NbMoO5 (Pmma)

This crystal was derived from IrMoO5 (Pmc21; itself made from Ta2O5 by substitution) by replacing Ir by Nb.

How was it computed?
r2SCAN: meta-GGA DFT (our DFT code), gave the structure
HSE06: hybrid DFT (our DFT code), at the r2SCAN geometry
PBEsol: plane-wave DFT (our DFT code), relaxed for itself
PET-MAD-S 1.6: machine-learned potential, relaxed for itself

Computing times, on virtual CPUs of a shared AMD EPYC server
Method | k-points | One run
r2SCAN (our DFT code) | 9×6×5 | 86 s on 1 CPU
r2SCAN (VASP) | 9×6×5 | not given
PBEsol (our DFT code) | 9×6×5 | 50 s on 1 CPU
rMS-RPBEl (VASP) | 9×6×5 | not given
HSE06 (our DFT code) | 9×6×5 | 3.3 min on 8 CPUs
PET-MAD-S 1.6 | n/a | under 1 s on 1 CPU
PBEsol+DMFT (w2dynamics) | 10×6×6 | not given
One run is the wall time to compute the 14-atom cell from scratch, at fixed geometry with those k-points, plus any analysis of its bands, orbitals and charges, which differs between methods. DMFT's k-points and times are for primitive cells, which can have fewer atoms, and one run covers its bands and all the iterations of its loop.

A machine-learned potential finds that this structure, once disturbed, distorts and gains at least 62 meV per atom. HSE06 tends to make a metal's bands too wide and its moments too large, so a GGA is often nearer to measurement. The density of states is a broadened average over interpolated bands, and can be 20% or more from the value at the Fermi level itself.

Where are the atoms?
The crystal is orthorhombic (Pmma). Its primitive cell in extended XYZ format, in Å:
14
Lattice="3.8122 0 0 0 6.0867 0 0 0 7.4484" pbc="T T T"
O 0 0 6.65
O 0 2.724 1.064
O 0 3.363 4.788
O 0 0 2.926
O 1.906 1.905 6.083
O 1.906 0.816 1.064
O 1.906 5.271 4.788
O 1.906 4.181 2.359
O 1.906 4.181 7.218
O 1.906 1.905 3.493
Mo 1.906 2.869 1.064
Mo 1.906 3.218 4.788
Nb 1.906 0 6.65
Nb 1.906 0 2.926

What does the calculation predict?
Formation energy (eV/atom): r2SCAN gives −2.380, PBEsol gives −2.256
Volume per atom (Å³): r2SCAN gives 12.35, PBEsol gives 12.26, PET-MAD-S 1.6 gives 12.40
Density of states within 0.4 eV of E_F (states/eV per atom): r2SCAN gives 0.28, HSE06 gives 0.22, PBEsol gives 0.27
Highest phonon at Γ (cm⁻¹): PBEsol gives 777, PET-MAD-S 1.6 gives 767

It has no band gap in r2SCAN, and the states at the Fermi level are mainly Mo d. It has none in HSE06 either. Dynamical mean-field theory (PBEsol+DMFT in w2dynamics; U = 3.7 eV and J = 0.53 eV on Mo d; a static U of 8 eV on O p) describes the paramagnet at 600 K. Such results depend on U and J, and some true Mott insulators stay metals. The paramagnet is a Fermi liquid. It has a mass enhancement of 1.2 and no large unscreened d moment.

What is known of its stability?
At 0 K, PBEsol finds it unstable, with imaginary vibration at the zone centre (down to 164i cm⁻¹).